Relaxed structures: Ba2SiGeTe6

The Ge and Si atoms of Ba2SiGeTe6 were arranged in different patterns on the sites that they share. All patterns used one cell of 20 atoms with 4 of these sites, and the atoms and the lattice relaxed.

Ba2SiGeTe6 (P1), relaxed in r2SCAN (VASP):
20
Lattice="4.994 -1.6374 -8.158 5.4152 -8.172 -0.055 -6.1286 -8.1056 0.0615" pbc="T T T"
Te 5.948 -11.859 -7.542
Te 0.176 -11.826 -7.484
Ba 6.148 -8.289 -6.655
Ba 0.376 -8.256 -6.597
Si 4.777 -11.868 -5.347
Si -0.995 -11.835 -5.289
Te 3.485 -14.052 -5.074
Te 3.339 -9.861 -5.087
Te 3.842 -5.913 -5.077
Te -2.433 -9.827 -5.029
Te 0.79 -3.798 -3.153
Te 0.434 -11.936 -3.149
Te 0.975 -8.11 -3.091
Te 6.747 -8.143 -3.149
Ge 5.265 -6.082 -2.858
Ge -0.507 -6.048 -2.799
Ba 3.912 -9.654 -1.537
Ba -1.859 -9.621 -1.478
Te 4.079 -6.103 -0.588
Te -1.693 -6.069 -0.53

Ba2SiGeTe6 (P1), relaxed in PBEsol (GPAW):
20
Lattice="5.0508 -1.4709 -8.0027 5.4859 -7.8631 0.0565 -5.9205 -7.6108 0.2965" pbc="T T T"
Te 6.156 -11.354 -7.237
Te 0.453 -11.227 -7.117
Ba 6.335 -7.764 -6.457
Ba 0.632 -7.638 -6.337
Si 4.981 -11.257 -5.046
Si -0.722 -11.13 -4.926
Te 3.872 -5.683 -4.93
Te 3.655 -13.42 -4.754
Te 3.53 -9.259 -4.839
Te -2.173 -9.133 -4.719
Te 6.836 -7.884 -2.963
Te 0.933 -3.466 -2.972
Te 0.716 -11.203 -2.795
Te 1.133 -7.758 -2.843
Ge 5.323 -5.834 -2.726
Ge -0.38 -5.708 -2.606
Ba 3.993 -9.304 -1.282
Ba -1.71 -9.178 -1.162
Te 4.151 -5.686 -0.452
Te -1.553 -5.56 -0.332

Ba2SiGeTe6 (P-1), P-1 order with 100% unlike pairs, relaxed in PBEsol (GPAW):
{"group": "P-1", "cell": {"a": 9.512, "b": 9.706, "c": 9.712, "alpha": 108.28, "beta": 115.24, "gamma": 101.23}, "sites": [["Ba", "2i", 0.1636, 0.5377, 0.3434], ["Ba", "2i", 0.2013, 0.0468, 0.9106], ["Ge", "2i", 0.3419, 0.2661, 0.5793], ["Si", "2i", 0.3487, 0.7558, 0.0893], ["Te", "2i", 0.0491, 0.2728, 0.4877], ["Te", "2i", 0.0811, 0.7647, 0.074], ["Te", "2i", 0.3569, 0.7537, 0.8357], ["Te", "2i", 0.3788, 0.0283, 0.6457], ["Te", "2i", 0.3841, 0.5148, 0.1294], ["Te", "2i", 0.4041, 0.2712, 0.3482]]}

Ba2SiGeTe6 (P-1), P-1 order with 0% unlike pairs, relaxed in r2SCAN (VASP):
{"group": "P-1", "cell": {"a": 9.696, "b": 9.806, "c": 10.172, "alpha": 109.33, "beta": 100.44, "gamma": 115.49}, "sites": [["Ba", "2i", 0.1814, 0.1343, 0.2733], ["Ba", "2i", 0.1899, 0.6312, 0.7867], ["Ge", "2i", 0.3444, 0.8329, 0.5108], ["Si", "2i", 0.3474, 0.337, 0.0083], ["Te", "2i", 0.0654, 0.7772, 0.525], ["Te", "2i", 0.0781, 0.2982, 0.0147], ["Te", "2i", 0.3733, 0.096, 0.008], ["Te", "2i", 0.3771, 0.8884, 0.2794], ["Te", "2i", 0.3825, 0.591, 0.5134], ["Te", "2i", 0.3893, 0.3875, 0.7847]]}

Ba2SiGeTe6 (P-1), P-1 order with 0% unlike pairs, relaxed in PBEsol (GPAW):
{"group": "P-1", "cell": {"a": 9.555, "b": 9.669, "c": 9.671, "alpha": 107.28, "beta": 103.55, "gamma": 115.25}, "sites": [["Ba", "2i", 0.1566, 0.1281, 0.2717], ["Ba", "2i", 0.2047, 0.6336, 0.8045], ["Ge", "2i", 0.3416, 0.8266, 0.5048], ["Si", "2i", 0.3403, 0.341, 0.0057], ["Te", "2i", 0.0566, 0.7657, 0.5137], ["Te", "2i", 0.0684, 0.3172, 0.9947], ["Te", "2i", 0.3422, 0.0843, 0.0045], ["Te", "2i", 0.3664, 0.8986, 0.266], ["Te", "2i", 0.3856, 0.5852, 0.5122], ["Te", "2i", 0.3911, 0.3805, 0.7693]]}
